Relaxed structures: Ti3Cu5

In Ti3Cu5, every Ti atom was replaced by Nb or Ta. Each began in the structure of Ti3Cu5, and the atoms and the lattice relaxed within its symmetry.

Ti3Cu5 (P4/mmm), spin-polarized, unstable to distortion according to a learned potential, relaxed in PBEsol (VASP):
{"group": "P4/mmm", "cell": {"a": 3.105, "c": 10.978}, "sites": [["Cu", "1b", 0, 0, 0.5], ["Cu", "2g", 0, 0, 0.2389], ["Cu", "2h", 0.5, 0.5, 0.1258], ["Ti", "1a", 0, 0, 0], ["Ti", "2h", 0.5, 0.5, 0.3672]]}

Nb3Cu5 (P4/mmm), relaxed in PBEsol (VASP):
{"group": "P4/mmm", "cell": {"a": 2.713, "c": 14.885}, "sites": [["Cu", "1b", 0, 0, 0.5], ["Cu", "2g", 0, 0, 0.2371], ["Cu", "2h", 0.5, 0.5, 0.1313], ["Nb", "1a", 0, 0, 0], ["Nb", "2h", 0.5, 0.5, 0.3688]]}

Ta3Cu5 (P4/mmm), relaxed in PBEsol (VASP):
{"group": "P4/mmm", "cell": {"a": 2.744, "c": 14.635}, "sites": [["Cu", "1b", 0, 0, 0.5], ["Cu", "2g", 0, 0, 0.2375], ["Cu", "2h", 0.5, 0.5, 0.131], ["Ta", "1a", 0, 0, 0], ["Ta", "2h", 0.5, 0.5, 0.3689]]}
